Monoclinic HfVO4 from first principles

HfVO4 was built from TiVO4 (P21/m; itself made from TiO2 by substitution) by replacing Ti by Hf.

How was it computed?
Structure relaxed by PBE in the program Quantum ESPRESSO. Relaxed separately: the machine-learned potential SevenNet-l3i5.

Computing times, on virtual CPUs of a shared server
Method | k-points | One run
PBE (Quantum ESPRESSO) | 5×7×3 | 16 min on 8 CPUs
SevenNet-l3i5 | n/a | under 1 s on 1 CPU
One run is the wall time to compute the 12-atom cell from scratch, at fixed geometry with those k-points, plus any analysis of its bands, orbitals and charges, which differs between methods.

The spins were started parallel, and another order may lie lower.

Where are the atoms?
The crystal is monoclinic (P21/m). Its primitive cell in POSCAR format:
HfVO4
1.0
0 0.2064 6.203
3.8578 0 0
0 9.193 0.0885
O Hf V
8 2 2
Direct
0.4375 0.75 0.9217
0.7541 0.25 0.7386
0.2459 0.75 0.2614
0.5625 0.25 0.0783
0.9817 0.75 0.5802
0.2425 0.25 0.716
0.7575 0.75 0.284
0.0183 0.25 0.4198
0.4883 0.25 0.851
0.5117 0.75 0.149
0.0036 0.25 0.6245
0.9964 0.75 0.3755

Hf has 5 O at 1.91 to 2.16 Å; V has 5 O at 1.74 to 1.98 Å.

What does the calculation predict?
Property | PBE | SevenNet-l3i5
Band gap (eV) | 0.13 | n/a
Formation energy (eV/atom) | −2.853 | n/a
Spin moment per atom (μB) | 0.17 | n/a
Volume per atom (Å³) | 18.33 | 18.76
Bulk modulus (GPa) | n/a | 106

The PBE gap is so narrow that the bands may be crossed or inverted. RevTPSS in the program VASP has no result, as it failed a test of convergence.

What is known of its stability?
At 0 K, SevenNet-l3i5 finds no imaginary vibration in a supercell of 48 atoms.